Tetragonal NbCoNiSi2 from first principles

NbCoNiSi2 was derived from HfCoNiSi2 (I-4m2; itself made from HfNi2Si2 by substitution) by replacing Hf by Nb.

We optimised the atoms and lattice with plane-wave PBEsol in VASP, keeping the symmetry. For comparison we relaxed it with the machine-learned potential PET-OMat-S.

Computing times, on virtual CPUs of a shared server
Method | k-points | One run
PBEsol (VASP) | 11×11×11 | 5.3 min on 1 CPU
PET-OMat-S | n/a | under 1 s on 1 CPU
One run is the wall time to compute the 5-atom cell from scratch, at fixed geometry with those k-points, plus any analysis of its bands, orbitals and charges, which differs between methods.

The density of states is a broadened average over interpolated bands, and can be 20% or more from the value at the Fermi level itself. The spins were started parallel, and another order may lie lower.

The crystal is tetragonal (I-4m2). Its primitive cell in JSON:
{"lattice_angstrom": [[0.0, -3.5571, 0.0], [-3.5571, 0.0, 0.0], [1.7786, -1.7786, -4.9616]], "species": ["Si", "Si", "Co", "Ni", "Nb"], "fractional": [[0.384, 0.616, 0.232], [0.616, 0.384, 0.768], [0.25, 0.25, 0.5], [0.75, 0.75, 0.5], [0.0, 0.0, 0.0]]}

Property | PBEsol | PET-OMat-S
Formation energy (eV/atom) | −0.634 | −0.559
Spin moment per atom (μB) | 0.05 | n/a
Volume per atom (Å³) | 12.56 | 12.93
Bulk modulus (GPa) | n/a | 193
Density of states at E_F (states/eV per atom) | 0.67 | n/a

It has no band gap in PBEsol, and the states at the Fermi level are mainly Co d, Ni d and Nb d.

At 0 K, PET-OMat-S finds no imaginary vibration in a supercell of 40 atoms.